Relaxed structures: VMo4Si3

Films of VMo4Si3 with (101) faces were cut to different thicknesses. Each has the bulk's composition, and bare surfaces. Indices refer to the conventional cell of the ordered crystal (I4/mcm). The in-plane lattice was held at the bulk's, and all atoms relaxed.

VMo4Si3 (I4/mcm), relaxed in r2SCAN:
{"group": "I4/mcm", "cell": {"a": 9.608, "c": 4.813}, "sites": [["Mo", "16k", 0.0783, 0.2258, 0], ["Si", "4a", 0, 0, 0.25], ["Si", "8h", 0.1626, 0.3374, 0.5], ["V", "4b", 0, 0.5, 0.25]]}

VMo4Si3 (I4/mcm), relaxed in PBEsol:
{"group": "I4/mcm", "cell": {"a": 9.572, "c": 4.788}, "sites": [["Mo", "16k", 0.078, 0.226, 0], ["Si", "4a", 0, 0, 0.25], ["Si", "8h", 0.163, 0.337, 0.5], ["V", "4b", 0, 0.5, 0.25]]}

The (101) surface of VMo4Si3 (I4/mcm), 4.3 Å film, relaxed in r2SCAN:
16
Lattice="7.2075 -0.0009 0 -0.8026 7.1627 0 0 0 16.6143" pbc="T T F"
Si 6.801 0.278 6.913
Si 3.16 1.312 6.985
Si 0.454 3.823 6.962
Mo 5.467 5.031 7.216
Mo 1.064 6.226 7.306
Mo 5.519 2.331 7.395
V 3.023 3.77 7.459
Mo 3.721 6.692 8.202
Mo 1.08 1.904 8.413
V 1.778 4.826 9.155
Mo 6.49 6.264 9.219
Mo 3.737 2.37 9.308
Mo 6.541 3.564 9.398
Si 2.444 0.121 9.63
Si 6.01 1.154 9.701
Si 4.347 4.773 9.653

The (101) surface of VMo4Si3 (I4/mcm), 4.3 Å film, relaxed in PBEsol:
16
Lattice="7.1795 0.0001 0 -0.7985 7.1349 0 0 0 16.6143" pbc="T T F"
Si 6.79 0.288 6.923
Si 3.14 1.31 6.995
Si 0.462 3.793 6.959
Mo 5.456 5.009 7.22
Mo 1.063 6.197 7.305
Mo 5.495 2.332 7.399
V 3.018 3.769 7.471
Mo 3.716 6.671 8.185
Mo 1.068 1.892 8.429
V 1.765 4.795 9.143
Mo 6.468 6.232 9.215
Mo 3.72 2.366 9.309
Mo 6.507 3.555 9.395
Si 2.442 0.118 9.62
Si 5.972 1.141 9.691
Si 4.321 4.771 9.656

The (101) surface of VMo4Si3 (I4/mcm), 6.4 Å film, relaxed in r2SCAN:
24
Lattice="7.2075 -0.0009 0 -0.8026 7.1627 0 0 0 18.7558" pbc="T T F"
Mo 5.266 5.121 6.727
Si 6.807 0.426 6.971
Si 3.149 1.565 7.018
V 2.921 4.054 7.236
Mo 1.167 6.418 7.267
Mo 5.416 2.594 7.545
Si 0.287 4.071 7.544
Mo 3.692 6.715 7.971
Mo 1.066 1.882 8.549
Si 4.473 4.513 9.103
Mo 6.518 6.01 9.144
Si 5.99 1.059 9.378
V 1.966 4.619 9.378
Mo 3.645 2.135 9.612
Si 1.581 7.099 9.653
Mo 6.554 3.419 10.206
Mo 3.857 6.568 10.785
Mo 0.373 0.66 11.211
Si 1.609 2.89 11.212
Mo 3.843 4.025 11.489
V 1.299 5.505 11.52
Si 6.007 5.454 11.738
Si 5.271 1.8 11.785
Mo 2.9 0.792 12.029

The (101) surface of VMo4Si3 (I4/mcm), 6.4 Å film, relaxed in PBEsol:
24
Lattice="7.1795 0.0001 0 -0.7985 7.1349 0 0 0 18.7558" pbc="T T F"
Mo 5.272 5.098 6.745
Si 6.789 0.43 6.972
Si 3.135 1.55 7.034
V 2.908 4.034 7.259
Mo 1.151 6.385 7.269
Mo 5.394 2.589 7.545
Si 0.298 4.042 7.546
Mo 3.684 6.687 7.972
Mo 1.063 1.871 8.563
Si 4.459 4.501 9.11
Mo 6.5 5.986 9.145
Si 5.963 1.051 9.378
V 1.96 4.602 9.378
Mo 3.629 2.134 9.611
Si 1.581 7.075 9.645
Mo 6.525 3.407 10.193
Mo 3.84 6.548 10.783
Mo 0.376 0.656 11.21
Si 1.588 2.888 11.209
Mo 3.821 3.996 11.487
V 1.29 5.481 11.496
Si 5.975 5.431 11.722
Si 5.254 1.802 11.784
Mo 2.882 0.814 12.011

The (101) surface of VMo4Si3 (I4/mcm), 8.6 Å film, relaxed in r2SCAN:
32
Lattice="7.2075 -0.0009 0 -0.8026 7.1627 0 0 0 20.8972" pbc="T T F"
Mo 5.303 5.137 6.794
Si 6.774 0.42 6.934
Si 3.13 1.531 6.981
V 2.913 4.03 7.225
Mo 1.087 6.418 7.298
Mo 5.385 2.555 7.517
Si 0.302 4.027 7.495
Mo 3.66 6.698 7.97
Mo 1.066 1.851 8.499
Si 4.465 4.516 9.138
Mo -0.651 6.006 9.165
V 1.973 4.635 9.339
Si 6.015 1.036 9.354
Mo 3.652 2.156 9.547
Si 1.586 7.145 9.784
Mo 6.587 3.478 10.121
Mo 3.819 6.551 10.777
Si 1.612 2.886 11.113
Mo 0.348 0.712 11.351
Si 5.193 1.83 11.543
V 1.224 5.396 11.559
Mo 3.849 4.024 11.732
Si 5.94 5.513 11.76
Mo 2.934 1.016 12.398
Mo 6.745 3.331 12.927
Mo 5.823 0.312 13.38
Si 2.896 6.003 13.402
Mo 2.11 3.612 13.599
V 0.285 6.001 13.672
Si 0.87 1.336 13.916
Si 4.434 2.446 13.963
Mo 5.102 4.892 14.103

The (101) surface of VMo4Si3 (I4/mcm), 8.6 Å film, relaxed in PBEsol:
32
Lattice="7.1795 0.0001 0 -0.7985 7.1349 0 0 0 20.8972" pbc="T T F"
Mo 5.298 5.113 6.805
Si 6.758 0.424 6.944
Si 3.12 1.526 6.996
V 2.904 4.019 7.251
Mo 1.087 6.395 7.311
Mo 5.368 2.558 7.524
Si 0.31 4.01 7.515
Mo 3.65 6.675 7.977
Mo 1.068 1.842 8.518
Si 4.453 4.507 9.142
Mo -0.644 5.983 9.181
V 1.97 4.616 9.348
Si 5.99 1.032 9.356
Mo 3.638 2.152 9.549
Si 1.58 7.119 9.786
Mo 6.562 3.464 10.12
Mo 3.804 6.528 10.777
Si 1.606 2.873 11.111
Mo 0.347 0.705 11.349
Si 5.174 1.826 11.542
V 1.216 5.375 11.549
Mo 3.831 4.009 11.716
Si 5.913 5.485 11.755
Mo 2.917 1.015 12.379
Mo 6.716 3.317 12.92
Mo 5.796 0.299 13.373
Si 2.876 5.982 13.383
Mo 2.099 3.597 13.586
V 0.282 5.973 13.647
Si 0.865 1.331 13.901
Si 4.406 2.433 13.953
Mo 5.068 4.879 14.092

The (101) surface of VMo4Si3 (I4/mcm), 10.7 Å film, relaxed in r2SCAN:
40
Lattice="7.2075 -0.0009 0 -0.8026 7.1627 0 0 0 23.0386" pbc="T T F"
Mo 5.279 5.131 6.76
Si 3.114 1.539 6.944
Si 6.815 0.406 6.968
V 2.931 4.037 7.188
Mo 1.118 6.409 7.303
Mo 5.376 2.549 7.504
Si 0.286 4.04 7.494
Mo 3.671 6.733 7.95
Mo 1.083 1.882 8.529
Si 4.451 4.542 9.108
Mo 6.527 5.993 9.211
Si 6.05 1.046 9.349
V 1.973 4.653 9.316
Mo 3.694 2.173 9.494
Si 1.589 7.142 9.744
Mo 6.58 3.506 10.109
Mo 3.849 6.577 10.757
Si 1.619 2.898 11.116
Mo 0.363 0.687 11.366
Si 5.231 1.823 11.519
V 1.211 5.389 11.519
Mo 3.841 4.022 11.672
Si 5.898 5.516 11.922
Mo 2.901 0.979 12.282
Mo 6.753 3.351 12.929
Si 2.911 5.959 13.295
Mo 5.749 0.335 13.544
Si 4.367 2.55 13.689
V 0.395 6.064 13.722
Mo 2.023 3.576 13.828
Si 0.812 1.351 13.931
Mo 4.949 4.87 14.51
Mo 3.076 0.82 15.089
Mo 5.936 2.048 15.535
Si -0.026 4.319 15.544
Mo 2.236 5.409 15.735
V -0.323 6.947 15.851
Si 3.646 3.24 16.071
Si 4.381 6.85 16.095
Mo 1.305 2.239 16.279

The (101) surface of VMo4Si3 (I4/mcm), 10.7 Å film, relaxed in PBEsol:
40
Lattice="7.1795 0.0001 0 -0.7985 7.1349 0 0 0 23.0386" pbc="T T F"
Mo 5.276 5.111 6.779
Si 6.795 0.414 6.981
Si 3.099 1.527 6.971
V 2.906 4.021 7.227
Mo 1.103 6.385 7.317
Mo 5.353 2.552 7.515
Si 0.289 4.022 7.52
Mo 3.661 6.703 7.963
Mo 1.079 1.876 8.553
Si 4.443 4.527 9.115
Mo 6.508 5.974 9.233
V 1.972 4.634 9.331
Si 6.019 1.04 9.354
Mo 3.67 2.168 9.507
Si 1.584 7.115 9.748
Mo 6.552 3.493 10.117
Mo 3.831 6.546 10.763
Si 1.611 2.888 11.121
Mo 0.361 0.685 11.37
Si 5.207 1.813 11.519
V 1.208 5.369 11.519
Mo 3.827 4.006 11.669
Si 5.877 5.494 11.917
Mo 2.884 0.972 12.276
Mo 6.727 3.337 12.922
Si 2.902 5.937 13.291
Mo 5.731 0.325 13.531
Si 4.349 2.534 13.684
V 0.393 6.046 13.707
Mo 2.018 3.568 13.806
Si 0.81 1.356 13.923
Mo 4.93 4.852 14.486
Mo 3.059 0.82 15.075
Mo 5.925 2.04 15.524
Si -0.028 4.306 15.519
Mo 2.229 5.377 15.721
V -0.32 6.906 15.811
Si 3.64 3.235 16.058
Si 4.359 6.82 16.067
Mo 1.298 2.248 16.259
